Relaxed structures: TiNi8

Films of TiNi8 were cut with (100), (110) or (101) faces. Each has the bulk's composition, and bare surfaces. Indices refer to the conventional cell of the ordered crystal (I4/mmm). On the cubic axes of the simpler crystal in which Ti and Ni aren't told apart, (100) is of the type {110}, (110) is of the type {100} and (101) is of the type {311}. The in-plane lattice was held at the bulk's, and all atoms relaxed.

The (100) surface of TiNi8 (I4/mmm), 14.9 Å film, spin-polarized, relaxed in r2SCAN:
36
Lattice="7.4737 0 0 0 3.515 0 0 0 26.6529" pbc="T T F"
Ni 2.458 0 6.526
Ni 5.016 0 6.526
Ni 0 0 6.582
Ni 1.215 1.758 7.723
Ti 3.737 1.758 7.656
Ni 6.258 1.758 7.723
Ni 0 0 8.973
Ni 2.484 0 8.979
Ni 4.99 0 8.979
Ni 1.263 1.758 10.208
Ni 3.737 1.758 10.215
Ni 6.211 1.758 10.208
Ni 2.51 0 11.449
Ni 4.964 0 11.449
Ti 0 0 11.465
Ni 1.259 1.758 12.722
Ni 3.737 1.758 12.679
Ni 6.214 1.758 12.722
Ni 2.478 0 13.931
Ni 4.996 0 13.931
Ni 0 0 13.973
Ni 1.227 1.758 15.204
Ti 3.737 1.758 15.188
Ni 6.247 1.758 15.204
Ni 0 0 16.438
Ni 2.474 0 16.445
Ni 5 0 16.445
Ni 1.253 1.758 17.674
Ni 3.737 1.758 17.68
Ni 6.221 1.758 17.674
Ni 2.521 0 18.93
Ni 4.952 0 18.93
Ti 0 0 18.997
Ni 1.279 1.758 20.127
Ni 3.737 1.758 20.071
Ni 6.195 1.758 20.127

The (100) surface of TiNi8 (I4/mmm), 14.9 Å film, spin-polarized, relaxed in PBEsol:
36
Lattice="7.4304 0 0 0 3.5059 0 0 0 26.6529" pbc="T T F"
Ni 0 0 6.632
Ni 2.439 0 6.564
Ni 4.991 0 6.564
Ti 3.715 1.753 7.697
Ni 1.215 1.753 7.757
Ni 6.216 1.753 7.757
Ni 0 0 8.988
Ni 2.468 0 9.001
Ni 4.963 0 9.001
Ni 1.256 1.753 10.228
Ni 3.715 1.753 10.224
Ni 6.174 1.753 10.228
Ti 0 0 11.483
Ni 2.491 0 11.458
Ni 4.939 0 11.458
Ni 1.253 1.753 12.73
Ni 3.715 1.753 12.681
Ni 6.178 1.753 12.73
Ni 2.462 0 13.923
Ni 4.968 0 13.923
Ni 0 0 13.972
Ni 1.224 1.753 15.195
Ti 3.715 1.753 15.17
Ni 6.206 1.753 15.195
Ni 0 0 16.429
Ni 2.459 0 16.424
Ni 4.971 0 16.424
Ni 1.248 1.753 17.652
Ni 3.715 1.753 17.665
Ni 6.183 1.753 17.652
Ni 2.501 0 18.895
Ni 4.93 0 18.895
Ti 0 0 18.956
Ni 3.715 1.753 20.021
Ni 1.276 1.753 20.089
Ni 6.154 1.753 20.089

The (110) surface of TiNi8 (I4/mmm), 15.8 Å film, spin-polarized, relaxed in r2SCAN:
27
Lattice="3.515 0 0 -1.7575 5.2847 0 0 0 27.054" pbc="T T F"
Ni 0 0 6.505
Ni 1.758 1.797 6.554
Ni 0 3.487 6.554
Ti 1.758 0 8.201
Ni 0 1.787 8.253
Ni 1.758 3.498 8.253
Ni 0 0 10.023
Ni 1.758 1.769 10.021
Ni 0 3.516 10.021
Ni 1.758 0 11.749
Ni 0 1.772 11.756
Ni 1.758 3.513 11.756
Ti 0 0 13.527
Ni 1.758 1.78 13.527
Ni 0 3.504 13.527
Ni 1.758 0 15.305
Ni 0 1.772 15.298
Ni 1.758 3.513 15.298
Ni 0 0 17.031
Ni 1.758 1.769 17.033
Ni 0 3.516 17.033
Ni 0 1.787 18.801
Ni 1.758 3.498 18.801
Ti 1.758 0 18.853
Ni 0 0 20.549
Ni 1.758 1.797 20.5
Ni 0 3.487 20.5

The (110) surface of TiNi8 (I4/mmm), 15.8 Å film, spin-polarized, relaxed in PBEsol:
27
Lattice="3.5059 0 0 -1.7529 5.2541 0 0 0 27.054" pbc="T T F"
Ni 0 0 6.533
Ni 1.753 1.778 6.582
Ni 0 3.476 6.582
Ti 1.753 0 8.236
Ni 0 1.778 8.277
Ni 1.753 3.476 8.277
Ni 0 0 10.045
Ni 1.753 1.756 10.036
Ni 0 3.498 10.036
Ni 1.753 0 11.756
Ni 0 1.76 11.763
Ni 1.753 3.494 11.763
Ti 0 0 13.527
Ni 1.753 1.774 13.527
Ni 0 3.48 13.527
Ni 1.753 0 15.298
Ni 0 1.76 15.291
Ni 1.753 3.494 15.291
Ni 0 0 17.009
Ni 1.753 1.756 17.018
Ni 0 3.498 17.018
Ti 1.753 0 18.818
Ni 0 1.778 18.777
Ni 1.753 3.476 18.777
Ni 0 0 20.521
Ni 1.753 1.778 20.472
Ni 0 3.476 20.472

The (101) surface of TiNi8 (I4/mmm), 12.7 Å film, spin-polarized, relaxed in r2SCAN:
36
Lattice="5.5693 0.0016 0 -0.5562 5.5414 0 0 0 24.6373" pbc="T T F"
Ni 0.539 1.227 6.571
Ni 2.313 2.946 6.613
Ni 3.846 4.884 6.571
Ti 0.596 4.499 7.45
Ni 2.782 0.838 7.572
Ni 4.458 2.691 7.572
Ni 5.012 0.506 8.601
Ni 1.111 2.331 8.612
Ni 2.805 4.204 8.612
Ni 1.669 0.165 9.651
Ni 3.364 1.996 9.689
Ni 5.016 3.866 9.651
Ni -0.002 1.661 10.726
Ti 1.674 3.525 10.739
Ni 3.36 5.379 10.726
Ni 2.228 1.315 11.775
Ni 3.928 3.194 11.775
Ni -0.006 5.044 11.792
Ni 4.471 0.995 12.845
Ni 0.537 2.845 12.862
Ni 2.236 4.724 12.862
Ni 1.105 0.66 13.911
Ti 2.791 2.514 13.899
Ni 4.467 4.378 13.911
Ni 1.1 4.043 14.948
Ni 3.352 0.333 14.986
Ni 5.018 2.174 14.986
Ni 1.659 1.835 16.025
Ni 3.354 3.709 16.025
Ni -0.547 5.533 16.036
Ni 0.007 3.348 17.066
Ni 1.682 5.201 17.066
Ti 3.869 1.54 17.187
Ni 2.151 3.093 18.024
Ni 0.619 1.156 18.067
Ni 3.925 4.812 18.067

The (101) surface of TiNi8 (I4/mmm), 12.7 Å film, spin-polarized, relaxed in PBEsol:
36
Lattice="5.5388 0 0 -0.5548 5.5109 0 0 0 24.6373" pbc="T T F"
Ni 0.539 1.21 6.603
Ni 2.285 2.943 6.628
Ni 3.834 4.853 6.603
Ti 0.579 4.486 7.474
Ni 2.77 0.828 7.585
Ni 4.437 2.672 7.585
Ni 4.978 0.507 8.626
Ni 1.097 2.319 8.624
Ni 2.786 4.187 8.624
Ni 1.656 0.17 9.662
Ni 3.336 1.992 9.692
Ni 4.981 3.847 9.662
Ni -0.005 1.657 10.734
Ni 3.334 5.35 10.734
Ti 1.663 3.505 10.752
Ni 2.215 1.306 11.777
Ni 3.906 3.177 11.777
Ni -0.006 5.015 11.788
Ni 4.445 0.99 12.849
Ni 0.532 2.828 12.86
Ni 2.224 4.699 12.86
Ni 1.104 0.655 13.904
Ti 2.775 2.499 13.885
Ni 4.443 4.347 13.904
Ni 1.102 4.012 14.945
Ni 3.337 0.324 14.975
Ni 4.996 2.158 14.975
Ni 1.652 1.817 16.014
Ni 3.341 3.685 16.014
Ni -0.54 5.497 16.011
Ni 0.001 3.333 17.052
Ni 1.668 5.176 17.052
Ti 3.859 1.519 17.163
Ni 0.605 1.151 18.034
Ni 2.153 3.062 18.01
Ni 3.899 4.794 18.034
